Crystal record: BaCaAg2As2 (P-3m1)

The starting structure is a calculated one from the Alexandria database (agm004744600).

The geometry is from HSE06 (VASP, 520 eV cutoff) under symmetry constraints. Single-point runs followed with rSCAN (GPAW). Values from r2SCAN (VASP) and the machine-learned potential PET-OMat-S follow a separate relaxation.

Computing times, on virtual CPUs of a shared Intel Xeon server
Method | k-points | One run
HSE06 (VASP) | 4×4×2 | not given
r2SCAN (VASP) | 7×7×4 | not given
rSCAN (GPAW) | 7×7×4 | 4 min on 2 CPUs
r2SCAN0 (VASP) | 4×4×2 | not given
G0W0@HSE06 (VASP) | 3×3×2 | not given
evGW0@r2SCAN (VASP) | 3×3×2 | not given
PET-OMat-S | n/a | under 1 s on 1 CPU
One run is the wall time to compute the 6-atom cell from scratch, at fixed geometry with those k-points, plus any analysis of its bands, orbitals and charges, which differs between methods. Semilocal runs correct the energies, forces and stresses of HSE06 (VASP) for a coarse k-mesh, and a single run's time leaves them out.

The HSE06 k-mesh is coarse, which can put its gap about 0.05 eV off.

{"space_group": "P-3m1 (No. 164)", "abc_angstrom": [4.558, 4.558, 8.334], "angles": [90, 90, 120], "sites": [["Ca", "1b", 0, 0, 0.5], ["As", "2d", 0.6667, 0.3333, 0.2679], ["Ag", "2d", 0.3333, 0.6667, 0.2878], ["Ba", "1a", 0, 0, 0]]}

At 0 K, PBEsol in the program GPAW finds no imaginary vibration at the zone centre.

Property | Method and value
Band gap (eV) | HSE06 gives 0.53, r2SCAN gives 0.25, rSCAN gives 0.18
Formation energy (eV/atom) | HSE06 gives −0.891, r2SCAN gives −0.913, PET-OMat-S gives −0.768
Volume per atom (Å³) | HSE06 gives 24.99, r2SCAN gives 24.88, PET-OMat-S gives 25.46
Bulk modulus (GPa) | PET-OMat-S gives 49
Shear modulus (GPa) | PET-OMat-S gives 27
Debye temperature from elasticity (K) | PET-OMat-S gives 242
Highest TO phonon at Γ (cm⁻¹) | PET-OMat-S gives 184

In HSE06 the valence edge is mainly As p and Ag d; the conduction edge is mainly As s and Ag s. The self-consistent evGW0@r2SCAN in the program VASP gives a band gap of 0.34 eV. r2SCAN0 typically makes a semiconductor's gap 0.7 eV too wide. The hybrid r2SCAN0 in the program VASP disagrees on the band gap, giving 1.42 eV.